Relaxed structures: YInGe2O7

In YInGe2O7, a fraction x of the Ge atoms was replaced by Si. Every composition used one cell of 11 atoms with 2 of these sites, and the atoms and the lattice relaxed.

YInGe2O7 (C2), relaxed in HSE06:
{"group": "C2", "cell": {"a": 6.847, "b": 8.96, "c": 4.917, "beta": 101.61}, "sites": [["Ge", "4c", 0.2276, 0.0002, 0.4103], ["In", "2a", 0, 0.6843, 0], ["O", "2b", 0, 0.0486, 0.5], ["O", "4c", 0.1027, 0.4919, 0.2744], ["O", "4c", 0.2219, 0.8365, 0.2161], ["O", "4c", 0.2455, 0.6565, 0.7937], ["Y", "2a", 0, 0.2971, 0]]}

YInSiGeO7 (P1), relaxed in HSE06:
11
Lattice="5.5589 -0.007 -0.0106 -1.4563 5.4296 -0.0097 -0.5825 -0.769 4.7197" pbc="T T T"
In 0.739 3.711 0.011
O -0.137 1.987 1.007
O 1.844 0.179 1.064
O 2.402 3.089 1.236
Si 0.667 0.902 1.94
O 5.038 -0.133 2.378
Ge 2.842 3.76 2.77
O 1.243 1.544 3.322
O 3.88 2.705 3.687
O 1.483 4.292 3.726
Y 2.869 0.839 4.705

YInSiGeO7 (P1), relaxed in PBEsol:
11
Lattice="5.5469 -0.0035 0.0013 -1.4498 5.43 -0.0026 -0.5717 -0.7608 4.7174" pbc="T T T"
In 0.736 3.715 0.024
O -0.143 2.002 1.019
O 1.855 0.187 1.065
O 2.412 3.084 1.231
Si 0.676 0.913 1.952
O 5.01 -0.106 2.407
Ge 2.839 3.755 2.779
O 1.268 1.559 3.336
O 3.884 2.692 3.697
O 1.463 4.306 3.721
Y 2.887 0.837 4.71

YInSiGeO7 (P1), relaxed in r2SCAN:
11
Lattice="5.5541 0.0098 0.0026 -1.4387 5.4371 -0.0049 -0.5732 -0.7654 4.7074" pbc="T T T"
In 0.748 3.722 0.022
O -0.125 2.004 1.02
O 1.844 0.182 1.072
O 2.428 3.108 1.233
Si 0.67 0.91 1.95
O 5.013 -0.094 2.394
Ge 2.86 3.782 2.767
O 1.255 1.548 3.329
O 3.899 2.725 3.683
O 1.488 4.305 3.712
Y 2.899 0.843 4.699

YInSi2O7 (C2), relaxed in HSE06:
{"group": "C2", "cell": {"a": 6.751, "b": 8.787, "c": 4.714, "beta": 101.77}, "sites": [["In", "2a", 0, 0.6869, 0], ["O", "2b", 0, 0.0295, 0.5], ["O", "4c", 0.1177, 0.4959, 0.2852], ["O", "4c", 0.2209, 0.8452, 0.2252], ["O", "4c", 0.2481, 0.1488, 0.2142], ["Si", "4c", 0.2185, 0.0013, 0.4116], ["Y", "2a", 0, 0.3012, 0]]}
